Crystal record: Mg4Au3In (P4/mmm)

Mg4Au3In was built from Mg4Pd3In (P4/mmm) by replacing Pd by Au.

VASP relaxed the cell in r2SCAN, with PBE PAW potentials (Mg, In_d, Au), a 450 eV cutoff, Gaussian smearing of 0.1 eV. A copy was also relaxed with the machine-learned potential PET-OMat-S.

Computing times, on virtual CPUs of a shared Intel Xeon server
Method | k-points | One run
r2SCAN (VASP) | 9×9×6 | not given
r2SCAN (GPAW) | 9×9×6 | 2.3 min on 8 CPUs
rSCAN (VASP) | 9×9×6 | not given
SCAN+rVV10 (VASP) | 9×9×6 | not given
HSE06 (VASP) | 8×8×6 | not given
PET-OMat-S | n/a | under 1 s on 1 CPU
One run is the wall time to compute the 8-atom cell from scratch, at fixed geometry with those k-points, plus any analysis of its bands, orbitals and charges, which differs between methods. HSE06 (VASP) takes its exact exchange from every second k-point along each axis.

The density of states is a broadened average over interpolated bands, and can be 20% or more from the value at the Fermi level itself.

The crystal is tetragonal (P4/mmm). Its primitive cell in JSON:
{"lattice_angstrom": [[0.0, 4.6079, 0.0], [0.0, 0.0, 4.6079], [6.9572, 0.0, 0.0]], "species": ["Mg", "Mg", "Mg", "Mg", "Au", "Au", "Au", "In"], "fractional": [[0.0, 0.5, 0.2322], [0.0, 0.5, 0.7678], [0.5, 0.0, 0.2322], [0.5, 0.0, 0.7678], [0.0, 0.0, 0.0], [0.0, 0.0, 0.5], [0.5, 0.5, 0.0], [0.5, 0.5, 0.5]]}

At 0 K, PET-OMat-S finds no imaginary vibration in a supercell of 64 atoms.

Property | r2SCAN | PET-OMat-S
Formation energy (eV/atom) | −0.487 | −0.477
Volume per atom (Å³) | 18.46 | 19.07
Bulk modulus (GPa) | n/a | 69
Density of states at E_F (states/eV per atom) | 0.29 | n/a

It has no band gap in r2SCAN. It has none in HSE06 either.